K2CaTiSe4 (P2/m)

K2CaTiSe4 was built from K2CaHfSe4 (P2/m) by replacing Hf by Ti.

HSE06: hybrid DFT (VASP), gave the structure
r2SCAN: meta-GGA DFT (VASP), relaxed for itself
PET-MAD-S 1.6: machine-learned potential, relaxed for itself

Computing times, on virtual CPUs of a shared AMD EPYC server
Method | k-points | One run
HSE06 (VASP) | 2×4×2 | 8.7 min on 8 CPUs
r2SCAN (VASP) | 4×7×4 | 5.2 min on 2 CPUs
r2SCAN+rVV10 (VASP) | 4×7×4 | 8.8 min on 1 CPU
HSEsol (VASP) | 2×4×2 | 4.4 min on 8 CPUs
PET-MAD-S 1.6 | n/a | under 1 s on 1 CPU
One run is the wall time to compute the 8-atom cell from scratch, at fixed geometry with those k-points, plus any analysis of its bands, orbitals and charges, which differs between methods. Semilocal runs correct the energies, forces and stresses of HSE06 (VASP) for a coarse k-mesh, and a single run's time leaves them out.

A machine-learned potential finds that this structure, once disturbed, distorts and gains at least 7 meV per atom. The HSE06 k-mesh is coarse, which can put its gap about 0.05 eV off.

The crystal is monoclinic (P2/m). Its primitive cell in POSCAR format:
K2CaTiSe4
1.0
7.1192 0 0.011
0 3.9973 0
-2.2551 0 7.5502
K Ca Se Ti
2 1 4 1
Direct
0 0 0
0.5 0.5 0
0 0.5 0.5
0.27 0 0.6966
0.73 0 0.3034
0.2965 0.5 0.3102
0.7035 0.5 0.6898
0.5 0 0.5

K has 6 Se at 3.18 to 3.47 Å; Ca has 6 Se at 2.90 to 2.91 Å; Ti has 6 Se at 2.55 to 2.66 Å.

At 0 K, PET-MAD-S 1.6 finds it unstable, with imaginary vibration at the zone centre (down to 122i cm⁻¹).

Property | HSE06 | r2SCAN | PET-MAD-S 1.6
Band gap (eV) | 0.97 | 0.38 | n/a
Formation energy (eV/atom) | −1.501 | −1.588 | −1.595
Volume per atom (Å³) | 26.87 | 26.88 | 26.79
Bulk modulus (GPa) | n/a | n/a | 40
Harmonic-mean electron mass (m_e) | n/a | 0.654 | n/a
Harmonic-mean hole mass (m_e) | n/a | 0.40 | n/a

In HSE06 the gap is direct; the valence edge is mainly Se p; the conduction edge is mainly Ti d. PBEsol in the program VASP disagrees on the band gap, giving 0.05 eV. Local-orbital PBEsol in the program SIESTA disagrees on the band gap, giving 0.11 eV.